Relaxed structures: MgBeSi2As4

In MgBeSi2As4, one Si atom in 10 (site 2 of 2) was replaced by Ga or In. All runs used one cell of 40 atoms, in which the atoms and the lattice relaxed.

MgBeSi2As4 (I-4), relaxed in r2SCAN+D3(BJ):
{"group": "I-4", "cell": {"a": 5.546, "c": 10.828}, "sites": [["As", "8g", 0.2296, 0.7586, 0.6337], ["Be", "2d", 0, 0.5, 0.75], ["Mg", "2a", 0, 0, 0], ["Si", "2b", 0, 0, 0.5], ["Si", "2c", 0, 0.5, 0.25]]}

Ga substituting for Si (site 2 of 2) in MgBeSi2As4 (I-4), 1 in 10, relaxed in r2SCAN:
{"group": "I-4", "cell": {"a": 12.495, "c": 10.885}, "sites": [["As", "8g", 0.0438, 0.1623, 0.6184], ["As", "8g", 0.0449, 0.6431, 0.3818], ["As", "8g", 0.055, 0.6565, 0.8864], ["As", "8g", 0.0591, 0.1426, 0.1173], ["As", "8g", 0.2413, 0.7577, 0.6158], ["Be", "2a", 0, 0, 0], ["Be", "8g", 0.0985, 0.3016, 0.5007], ["Ga", "2b", 0, 0, 0.5], ["Mg", "2d", 0, 0.5, 0.75], ["Mg", "8g", 0.1009, 0.8017, 0.2485], ["Si", "2c", 0, 0.5, 0.25], ["Si", "8g", 0.0978, 0.7973, 0.7505], ["Si", "8g", 0.1013, 0.2992, 0.0009]]}

Ga substituting for Si (site 2 of 2) in MgBeSi2As4 (I-4), 1 in 10, relaxed in PBEsol:
{"group": "I-4", "cell": {"a": 12.453, "c": 10.869}, "sites": [["As", "8g", 0.0441, 0.6437, 0.3822], ["As", "8g", 0.0443, 0.1632, 0.6174], ["As", "8g", 0.0557, 0.6561, 0.8873], ["As", "8g", 0.0589, 0.1416, 0.1166], ["As", "8g", 0.2411, 0.2415, 0.3849], ["Be", "2a", 0, 0, 0], ["Be", "8g", 0.0984, 0.302, 0.5001], ["Ga", "2b", 0, 0, 0.5], ["Mg", "2d", 0, 0.5, 0.75], ["Mg", "8g", 0.1011, 0.8019, 0.2481], ["Si", "2c", 0, 0.5, 0.25], ["Si", "8g", 0.0976, 0.7972, 0.7505], ["Si", "8g", 0.1016, 0.2991, 0.001]]}

Ga substituting for Si (site 2 of 2) in MgBeSi2As4 (I-4), 1 in 10, relaxed in r2SCAN+D3(BJ):
{"group": "I-4", "cell": {"a": 12.427, "c": 10.829}, "sites": [["As", "8g", 0.044, 0.1625, 0.6182], ["As", "8g", 0.0447, 0.6434, 0.3818], ["As", "8g", 0.0551, 0.6563, 0.8866], ["As", "8g", 0.059, 0.1424, 0.1171], ["As", "8g", 0.2416, 0.758, 0.6157], ["Be", "2a", 0, 0, 0], ["Be", "8g", 0.0985, 0.3017, 0.5004], ["Ga", "2b", 0, 0, 0.5], ["Mg", "2d", 0, 0.5, 0.75], ["Mg", "8g", 0.1009, 0.8018, 0.2484], ["Si", "2c", 0, 0.5, 0.25], ["Si", "8g", 0.0978, 0.7973, 0.7505], ["Si", "8g", 0.1014, 0.2991, 0.0009]]}

In substituting for Si (site 2 of 2) in MgBeSi2As4 (I-4), 1 in 10, relaxed in r2SCAN:
{"group": "I-4", "cell": {"a": 12.549, "c": 10.904}, "sites": [["As", "8g", 0.046, 0.6433, 0.3802], ["As", "8g", 0.0475, 0.1716, 0.6256], ["As", "8g", 0.0534, 0.6553, 0.8891], ["As", "8g", 0.0606, 0.1419, 0.1172], ["As", "8g", 0.2398, 0.759, 0.6147], ["Be", "2a", 0, 0, 0], ["Be", "8g", 0.0973, 0.3046, 0.4994], ["In", "2b", 0, 0, 0.5], ["Mg", "2d", 0, 0.5, 0.75], ["Mg", "8g", 0.101, 0.8005, 0.2445], ["Si", "2c", 0, 0.5, 0.25], ["Si", "8g", 0.0977, 0.7946, 0.7527], ["Si", "8g", 0.1027, 0.2986, 0.0017]]}

In substituting for Si (site 2 of 2) in MgBeSi2As4 (I-4), 1 in 10, relaxed in PBEsol:
{"group": "I-4", "cell": {"a": 12.505, "c": 10.884}, "sites": [["As", "8g", 0.0455, 0.6439, 0.3804], ["As", "8g", 0.0483, 0.1725, 0.6246], ["As", "8g", 0.054, 0.6549, 0.89], ["As", "8g", 0.0605, 0.1407, 0.1165], ["As", "8g", 0.2395, 0.2399, 0.386], ["Be", "2a", 0, 0, 0], ["Be", "8g", 0.0971, 0.305, 0.4983], ["In", "2b", 0, 0, 0.5], ["Mg", "2d", 0, 0.5, 0.75], ["Mg", "8g", 0.1011, 0.8006, 0.2437], ["Si", "2c", 0, 0.5, 0.25], ["Si", "8g", 0.0974, 0.7945, 0.7526], ["Si", "8g", 0.1031, 0.2984, 0.0017]]}

In substituting for Si (site 2 of 2) in MgBeSi2As4 (I-4), 1 in 10, relaxed in r2SCAN+D3(BJ):
{"group": "I-4", "cell": {"a": 12.481, "c": 10.846}, "sites": [["As", "8g", 0.0459, 0.6436, 0.3801], ["As", "8g", 0.0478, 0.1719, 0.6255], ["As", "8g", 0.0534, 0.6551, 0.8893], ["As", "8g", 0.0606, 0.1415, 0.1171], ["As", "8g", 0.24, 0.7594, 0.6147], ["Be", "2a", 0, 0, 0], ["Be", "8g", 0.0972, 0.3047, 0.4989], ["In", "2b", 0, 0, 0.5], ["Mg", "2d", 0, 0.5, 0.75], ["Mg", "8g", 0.1008, 0.8005, 0.2443], ["Si", "2c", 0, 0.5, 0.25], ["Si", "8g", 0.0976, 0.7945, 0.7527], ["Si", "8g", 0.1029, 0.2985, 0.0017]]}
